Relaxed structures: In3AlP2As2

Films of In3AlP2As2 with (010) faces were cut to different thicknesses. Each has the bulk's composition, and bare surfaces. Indices refer to the conventional cell of the ordered crystal (Cm). The in-plane lattice was held at the bulk's, and all atoms relaxed.

In3AlP2As2 (Cm), relaxed in PBEsol (GPAW):
{"group": "Cm", "cell": {"a": 13.744, "b": 4.146, "c": 7.197, "beta": 100.1}, "sites": [["Al", "2a", 0.498, 0.5, 0.0064], ["As", "2a", 0.0624, 0, 0.7052], ["As", "2a", 0.3097, 0, 0.4347], ["In", "2a", 0.0029, 0.5, 0.4929], ["In", "2a", 0.2433, 0.5, 0.2367], ["In", "2a", 0.256, 0, 0.7629], ["P", "2a", 0.0546, 0.5, 0.1668], ["P", "2a", 0.323, 0.5, 0.9444]]}

The (010) surface of In3AlP2As2 (Cm), 4.1 Å film, relaxed in PBEsol (GPAW):
16
Lattice="7.1973 0.0001 0 -2.4107 13.5306 0 0 0 15.0733" pbc="T T F"
As 3.444 2.425 5.986
As 0.891 5.893 6.221
P -1.387 9.051 6.414
P 3.488 12.561 6.371
In 1.354 3.478 7.119
In 3.788 0.135 7.191
Al -1.06 6.911 7.298
In 3.833 10.286 7.378
In 5.038 3.521 7.695
Al 0.145 0.146 7.776
In 2.583 6.9 7.882
In 0.148 10.244 7.954
P -0.182 2.286 8.659
P 4.694 5.796 8.703
As -0.314 12.658 8.853
As 2.239 9.191 9.087

The (010) surface of In3AlP2As2 (Cm), 6.2 Å film, relaxed in PBEsol (GPAW):
24
Lattice="7.1973 0.0001 0 -2.4107 13.5306 0 0 0 17.1466" pbc="T T F"
As 3.647 2.629 6.155
As 1.024 5.979 6.209
P -1.182 9.126 6.28
P 3.76 12.779 6.409
In 1.274 3.461 6.835
In 3.874 10.306 6.833
In 3.851 0.129 6.851
Al -1.108 6.899 6.974
P -0.181 2.296 8.573
In 4.633 3.276 8.573
P 4.665 5.87 8.573
In 2.143 6.573 8.573
As 2.253 9.199 8.573
In -0.265 9.92 8.573
As -0.26 12.585 8.573
Al 4.576 13.416 8.573
Al -1.108 6.899 10.172
In 3.851 0.129 10.296
In 1.274 3.461 10.311
In 3.874 10.306 10.313
P 3.76 12.779 10.738
As 1.024 5.979 10.937
P -1.182 9.126 10.867
As 3.647 2.629 10.992

The (010) surface of In3AlP2As2 (Cm), 8.3 Å film, relaxed in PBEsol (GPAW):
32
Lattice="7.1973 0.0001 0 -2.4107 13.5306 0 0 0 19.2198" pbc="T T F"
As 3.648 2.62 6.071
As 1.042 5.976 6.212
P -1.205 9.123 6.262
P 3.725 12.775 6.414
In 3.859 0.175 6.957
In 1.361 3.493 6.96
In 3.903 10.332 6.975
Al -1.023 6.952 7.105
In 4.759 3.361 8.357
In 2.303 6.64 8.438
In -0.194 9.992 8.434
Al 4.61 13.466 8.491
P -0.12 2.324 8.628
As -0.249 12.621 8.602
P 4.772 5.914 8.678
As 2.297 9.248 8.681
As 3.502 2.483 10.538
P 3.566 12.68 10.542
As 0.957 5.856 10.618
P -1.325 9.089 10.592
Al 5.815 6.7 10.729
In 1.011 3.227 10.786
In 1.098 13.405 10.782
In 3.554 10.126 10.863
Al 0.182 0.187 12.115
In 5.109 3.566 12.245
In 2.654 6.94 12.263
In 0.156 10.258 12.26
P 4.93 6.009 12.806
P 0 2.357 12.958
As -0.163 12.742 13.007
As 2.443 9.386 13.148

The (010) surface of In3AlP2As2 (Cm), 10.4 Å film, relaxed in PBEsol (GPAW):
40
Lattice="7.1973 0.0001 0 -2.4107 13.5306 0 0 0 21.2931" pbc="T T F"
As 3.68 2.655 6.111
As 1.055 5.993 6.209
P -1.139 9.142 6.278
P 3.786 12.823 6.468
In 3.9 0.198 6.938
In 1.366 3.508 6.924
In 3.963 10.364 6.901
Al -1.013 6.959 7.09
In 4.739 3.361 8.444
In 2.288 6.644 8.466
As 2.316 9.253 8.539
In -0.176 9.989 8.496
P -0.128 2.331 8.571
P 4.758 5.921 8.649
As -0.223 12.621 8.552
Al 4.644 13.479 8.576
As 3.535 2.531 10.647
In 1.011 3.263 10.647
As 0.978 5.894 10.647
Al 5.822 6.717 10.647
P -1.279 9.105 10.647
In 3.591 10.148 10.647
P 3.653 12.72 10.647
In 1.173 13.427 10.647
P 4.758 5.921 12.644
P -0.128 2.331 12.722
As -0.223 12.621 12.742
Al 4.644 13.479 12.717
In 4.739 3.361 12.849
In 2.288 6.644 12.827
As 2.316 9.253 12.754
In -0.176 9.989 12.797
Al -1.013 6.959 14.203
In 3.9 0.198 14.355
In 1.366 3.508 14.369
In 3.963 10.364 14.392
P 3.786 12.823 14.825
P -1.139 9.142 15.015
As 1.055 5.993 15.084
As 3.68 2.655 15.182
